Crystal record: MnFe3Al2B4 (Cm)

MnFe3Al2B4 was derived from Mn2AlB2 (Cmmm) by replacing 75% of the Mn by Fe in an ordered pattern.

How was it computed?
Structure relaxed by PBEsol in the program GPAW. Relaxed separately: the machine-learned potential SevenNet-l3i5.

Computing times, on virtual CPUs of a shared Intel Xeon server
Method | k-points | One run
PBEsol (GPAW) | 8×8×6 | 4.1 min on 8 CPUs
MVS (VASP) | 8×8×6 | not given
r2SCAN (VASP) | 8×8×6 | not given
SevenNet-l3i5 | n/a | under 1 s on 1 CPU
PBEsol+DMFT (w2dynamics) | 8×8×6 | not given
One run is the wall time to compute the 10-atom cell from scratch, at fixed geometry with those k-points, plus any analysis of its bands, orbitals and charges, which differs between methods. DMFT's k-points and times are for primitive cells, which can have fewer atoms, and one run covers its bands and all the iterations of its loop.

The formation energy's elemental references include antiferromagnetic fcc Mn. The spins were started parallel, and another order may lie lower.

Where are the atoms?
The crystal is monoclinic (Cm). Its primitive cell in POSCAR format:
MnFe3Al2B4
1.0
-2.8958 0.001 -2.8286
2.8958 -0.001 -2.8286
-1.4459 -5.4951 0
B Al Fe Mn
4 2 3 1
Direct
0.8974 0.6032 0.4112
0.3968 0.1026 0.4112
0.6041 0.8983 0.5886
0.1017 0.3959 0.5886
0.5002 0.9998 0.9995
0.0002 0.4998 0.9995
0.5728 0.4272 0.7045
0.0746 0.9254 0.7065
0.4266 0.5734 0.2922
0.9255 0.0745 0.2984

What does the calculation predict?
Method | Formation energy (eV/atom) | Spin moment per atom (μB) | Volume per atom (Å³) | Bulk modulus (GPa)
PBEsol | −0.449 | 0.43 | 9.00 | n/a
SevenNet-l3i5 | −0.464 | n/a | 9.14 | 205

It has no band gap in PBEsol, and the states at the Fermi level are mainly Fe d and Mn d. MVS in the program VASP disagrees on the spin moment per atom, giving 0.69 μB. r2SCAN in the program VASP disagrees on the formation energy, giving −0.322 eV/atom. Dynamical mean-field theory (PBEsol+DMFT in w2dynamics; U = 6.6 eV and J = 0.82 eV on Fe d; U = 6 eV and J = 0.76 eV on Mn d) describes the paramagnet at 600 K. Such results depend on U and J. The paramagnet is a metal whose quasiparticles are damped, so its mass enhancement is rough. It has a mass enhancement of 2.2 and unscreened d moments of up to 0.8 μB.

What has been measured?
The measured saturation moment per atom is 0.36 μB at 2 K (Potashnikov et al., 2020; on samples of about this composition whose sites are disordered; it includes the orbital moment), while PBEsol gives 0.43 μB.

What is known of its stability?
At 0 K, SevenNet-l3i5 finds no imaginary vibration in a supercell of 80 atoms. Its PBEsol energy of mixing from Mn2AlB2 and Fe2AlB2 in the Cmmm structure is +6 meV/atom.